ZrVMo2 (P2/m)

This crystal was derived from ScVMo2 (P2/m; itself made from TiMo by substitution) by replacing Sc by Zr.

We optimised the atoms and lattice with plane-wave PBEsol in our DFT code, keeping the symmetry. For comparison we relaxed it with the machine-learned potential SevenNet-l3i5, r2SCAN (our DFT code) and PBE (VASP).

Computing times, on virtual CPUs of a shared Intel Xeon (Granite Rapids) server
Method | k-points | One run
PBEsol (our DFT code) | 13×8×7 | 1.9 min on 1 CPU
PBE (VASP) | 13×8×7 | not given
r2SCAN (our DFT code) | 13×8×7 | 66 s on 1 CPU
SevenNet-l3i5 | n/a | under 1 s on 1 CPU
One run is the wall time to compute the 4-atom cell from scratch, at fixed geometry with those k-points, plus any analysis of its bands, orbitals and charges, which differs between methods.

The density of states is a broadened average over interpolated bands, and can be 20% or more from the value at the Fermi level itself. The Fermi velocity is from interpolated bands, which at times puts it 10 to 20% too low.

The crystal is monoclinic (P2/m). Its primitive cell in extended XYZ format, in Å:
4
Lattice="0.4159 -2.798 0 0 0 4.3163 -5.2892 0.0193 0" pbc="T T T"
Zr -2.645 0.01 2.158
V 0.208 -1.399 2.158
Mo -3.726 -2.072 0
Mo -1.148 -0.707 0

Formation energy (eV/atom): PBEsol gives 0.066, SevenNet-l3i5 gives 0.075, r2SCAN gives 0.090, PBE gives 0.072
Volume per atom (Å³): PBEsol gives 15.96, SevenNet-l3i5 gives 16.66, r2SCAN gives 16.40, PBE gives 16.58
Bulk modulus (GPa): PBEsol gives 192, r2SCAN gives 183
Density of states at E_F (states/eV per atom): PBEsol gives 1.12, r2SCAN gives 1.09, PBE gives 1.18
Shear modulus (GPa): PBEsol gives 51, r2SCAN gives 48
Debye temperature from elasticity (K): PBEsol gives 323, r2SCAN gives 314
Highest phonon at Γ (cm⁻¹): PBEsol gives 270, SevenNet-l3i5 gives 265, r2SCAN gives 269
Mean Fermi velocity (10⁵ m/s): PBEsol gives 3.9, r2SCAN gives 4.1, PBE gives 3.8

It has no band gap in PBEsol, and the states at the Fermi level are mainly V d and Mo d.

At 0 K, PBEsol finds no imaginary vibration at the zone centre, though SevenNet-l3i5 finds it unstable against strain. In PBEsol it is unstable against its elements.